Relaxed structures: SiGe5N8

One point defect at a time was put into SiGe5N8: N vacancy (site 4 of 8); Ge vacancy (site 3 of 5); Ge interstitial. The perfect cell has 28 atoms. Its lattice was held, and the atoms relaxed.

A neutral N vacancy (site 4 of 8) in SiGe5N8 (Pm), 28-atom cell, spin-polarized, relaxed in PBEsol:
27
Lattice="0 6.1085 0 3.9728 0 6.9126 7.9881 0 0" pbc="T T T"
N 2.496 2.277 0.103
N 2.496 5.359 0.103
Ge 2.563 3.818 1.138
Ge 2.437 0.764 1.195
Ge 5.631 0.764 1.649
Ge 5.713 3.818 1.645
N 6.567 2.266 2.111
N 6.567 5.37 2.111
N 3.908 0.764 2.327
N 3.999 3.818 2.297
N 9.098 3.818 2.265
Ge 8.316 2.234 2.785
Ge 8.316 5.402 2.785
Ge 3.755 3.818 4.118
Ge 3.757 0.764 4.158
N 7.922 2.299 4.615
N 7.922 5.337 4.615
N 2.877 2.291 4.655
N 2.877 5.344 4.655
N 5.495 0.764 4.832
N 5.493 3.818 4.828
Si 6.304 2.29 5.261
Si 6.304 5.346 5.261
Ge 9.368 2.291 5.742
Ge 9.368 5.344 5.742
N 9.406 0.764 6.737
N 9.389 3.818 6.74

A neutral Ge vacancy (site 3 of 5) in SiGe5N8 (Pm), 28-atom cell, spin-polarized, relaxed in PBEsol:
27
Lattice="0 6.1085 0 3.9728 0 6.9126 7.9881 0 0" pbc="T T T"
N 2.503 2.304 0.072
N 2.503 5.332 0.072
Ge 2.537 0.764 1.074
Ge 2.518 3.818 1.115
Ge 5.662 3.818 1.624
N 9.03 0.764 2.19
N 9.054 3.818 2.237
N 3.96 0.764 2.267
N 6.399 2.287 2.319
N 3.938 3.818 2.284
N 6.399 5.348 2.319
Ge 8.178 2.288 2.79
Ge 8.178 5.348 2.79
Ge 3.843 0.764 4.126
Ge 3.778 3.818 4.124
N 7.966 2.297 4.624
N 7.966 5.339 4.624
N 2.945 2.278 4.655
N 2.945 5.358 4.655
N 5.534 3.818 4.797
N 5.532 0.764 4.87
Si 6.347 2.287 5.236
Si 6.347 5.349 5.236
Ge 9.427 2.249 5.761
Ge 9.427 5.386 5.761
N 9.493 3.818 6.714
N 9.366 0.764 6.808

A neutral Ge interstitial in SiGe5N8 (Pm), 28-atom cell, relaxed in PBEsol:
29
Lattice="0 6.1085 0 3.9728 0 6.9126 7.9881 0 0" pbc="T T T"
N 2.358 5.394 0.03
N 2.501 2.332 0.064
Ge 0.18 5.969 0.175
Ge 2.614 0.834 1.109
Ge 2.534 3.829 1.121
Ge 5.662 3.853 1.638
Ge 5.643 0.791 1.689
N 6.595 2.322 2.042
N 3.946 0.837 2.331
N 9.124 0.755 2.255
N 3.96 3.822 2.272
N 9.299 3.729 2.512
N 6.308 5.368 2.46
Ge 8.211 5.241 2.592
Ge 8.266 2.265 2.84
Ge 3.727 3.812 4.094
Ge 3.767 0.789 4.165
N 7.957 5.33 4.507
N 7.927 2.276 4.635
N 5.555 0.812 4.709
N 2.913 2.294 4.733
N 5.481 3.822 4.801
N 2.955 5.353 4.752
Si 6.34 5.362 5.069
Si 6.305 2.317 5.24
Ge 9.328 5.35 5.683
Ge 9.372 2.295 5.764
N 9.339 3.851 6.734
N 9.274 0.743 6.764
